Relaxed structures: BaPdAg2

In BaPdAg2, every Ag atom was replaced by Li or Au. Each began in the structure of BaPdAg2, and the atoms and the lattice relaxed within its symmetry.

BaPdAg2 (R-3m), relaxed in PBEsol (our DFT code):
{"group": "R-3m", "cell": {"a": 4.632, "c": 16.173}, "sites": [["Ag", "6c", 0, 0, 0.1962], ["Ba", "3a", 0, 0, 0], ["Pd", "3b", 0, 0, 0.5]]}

BaPdAg2 (R-3m), relaxed in BEEF-vdW (VASP):
{"group": "R-3m", "cell": {"a": 4.8, "c": 16.475}, "sites": [["Ag", "6c", 0, 0, 0.2001], ["Ba", "3a", 0, 0, 0], ["Pd", "3b", 0, 0, 0.5]]}

BaPdAg2 (R-3m), relaxed in r2SCAN+SOC (our DFT code):
{"group": "R-3m", "cell": {"a": 4.681, "c": 16.45}, "sites": [["Ag", "6c", 0, 0, 0.1961], ["Ba", "3a", 0, 0, 0], ["Pd", "3b", 0, 0, 0.5]]}

BaPdAg2 (R-3m), relaxed in HSE06 (our DFT code):
{"group": "R-3m", "cell": {"a": 4.729, "c": 16.572}, "sites": [["Ag", "6c", 0, 0, 0.1958], ["Ba", "3a", 0, 0, 0], ["Pd", "3b", 0, 0, 0.5]]}

BaPdLi2 (R-3m), unstable to distortion according to a learned potential, relaxed in r2SCAN (our DFT code):
{"group": "R-3m", "cell": {"a": 4.523, "c": 17.219}, "sites": [["Ba", "3a", 0, 0, 0], ["Li", "6c", 0, 0, 0.1912], ["Pd", "3b", 0, 0, 0.5]]}

BaPdLi2 (R-3m), unstable to distortion according to a learned potential, relaxed in PBEsol (our DFT code):
{"group": "R-3m", "cell": {"a": 4.466, "c": 16.787}, "sites": [["Ba", "3a", 0, 0, 0], ["Li", "6c", 0, 0, 0.1939], ["Pd", "3b", 0, 0, 0.5]]}

BaPdLi2 (R-3m), unstable to distortion according to a learned potential, relaxed in r2SCAN+SOC (our DFT code):
{"group": "R-3m", "cell": {"a": 4.524, "c": 17.201}, "sites": [["Ba", "3a", 0, 0, 0], ["Li", "6c", 0, 0, 0.1912], ["Pd", "3b", 0, 0, 0.5]]}

BaPdLi2 (R-3m), unstable to distortion according to a learned potential, relaxed in HSE06 (our DFT code):
{"group": "R-3m", "cell": {"a": 4.538, "c": 17.459}, "sites": [["Ba", "3a", 0, 0, 0], ["Li", "6c", 0, 0, 0.1916], ["Pd", "3b", 0, 0, 0.5]]}

BaPdLi2 (R-3m), unstable to distortion according to a learned potential, relaxed in LDA (SIESTA):
{"group": "R-3m", "cell": {"a": 4.384, "c": 16.425}, "sites": [["Ba", "3a", 0, 0, 0], ["Li", "6c", 0, 0, 0.1946], ["Pd", "3b", 0, 0, 0.5]]}

BaPdAu2 (R-3m), relaxed in PBEsol (our DFT code):
{"group": "R-3m", "cell": {"a": 4.631, "c": 16.028}, "sites": [["Au", "6c", 0, 0, 0.1962], ["Ba", "3a", 0, 0, 0], ["Pd", "3b", 0, 0, 0.5]]}

BaPdAu2 (R-3m), relaxed in BEEF-vdW (VASP):
{"group": "R-3m", "cell": {"a": 4.78, "c": 16.25}, "sites": [["Au", "6c", 0, 0, 0.2023], ["Ba", "3a", 0, 0, 0], ["Pd", "3b", 0, 0, 0.5]]}

BaPdAu2 (R-3m), relaxed in r2SCAN+SOC (our DFT code):
{"group": "R-3m", "cell": {"a": 4.66, "c": 16.3}, "sites": [["Au", "6c", 0, 0, 0.1965], ["Ba", "3a", 0, 0, 0], ["Pd", "3b", 0, 0, 0.5]]}

BaPdAu2 (R-3m), relaxed in HSE06 (our DFT code):
{"group": "R-3m", "cell": {"a": 4.699, "c": 16.316}, "sites": [["Au", "6c", 0, 0, 0.1963], ["Ba", "3a", 0, 0, 0], ["Pd", "3b", 0, 0, 0.5]]}

BaPdAu2 (R-3m), relaxed in LDA (SIESTA):
{"group": "R-3m", "cell": {"a": 4.573, "c": 15.957}, "sites": [["Au", "6c", 0, 0, 0.1999], ["Ba", "3a", 0, 0, 0], ["Pd", "3b", 0, 0, 0.5]]}

BaPdLi2 (R-3m), held on the lattice of BaPdAg2, relaxed in r2SCAN (our DFT code):
{"group": "R-3m", "cell": {"a": 4.683, "c": 16.447}, "sites": [["Ba", "3a", 0, 0, 0], ["Li", "6c", 0, 0, 0.1934], ["Pd", "3b", 0, 0, 0.5]]}

BaPdLi2 (R-3m), held on the lattice of BaPdAg2, relaxed in PBEsol (our DFT code):
{"group": "R-3m", "cell": {"a": 4.632, "c": 16.173}, "sites": [["Ba", "3a", 0, 0, 0], ["Li", "6c", 0, 0, 0.1956], ["Pd", "3b", 0, 0, 0.5]]}

BaPdLi2 (R-3m), held on the lattice of BaPdAg2, relaxed in r2SCAN+SOC (our DFT code):
{"group": "R-3m", "cell": {"a": 4.681, "c": 16.45}, "sites": [["Ba", "3a", 0, 0, 0], ["Li", "6c", 0, 0, 0.1935], ["Pd", "3b", 0, 0, 0.5]]}

BaPdLi2 (R-3m), held on the lattice of BaPdAg2, relaxed in HSE06 (our DFT code):
{"group": "R-3m", "cell": {"a": 4.729, "c": 16.572}, "sites": [["Ba", "3a", 0, 0, 0], ["Li", "6c", 0, 0, 0.194], ["Pd", "3b", 0, 0, 0.5]]}

BaPdLi2 (R-3m), held on the lattice of BaPdAg2, relaxed in LDA (SIESTA):
{"group": "R-3m", "cell": {"a": 4.569, "c": 16.04}, "sites": [["Ba", "3a", 0, 0, 0], ["Li", "6c", 0, 0, 0.1954], ["Pd", "3b", 0, 0, 0.5]]}
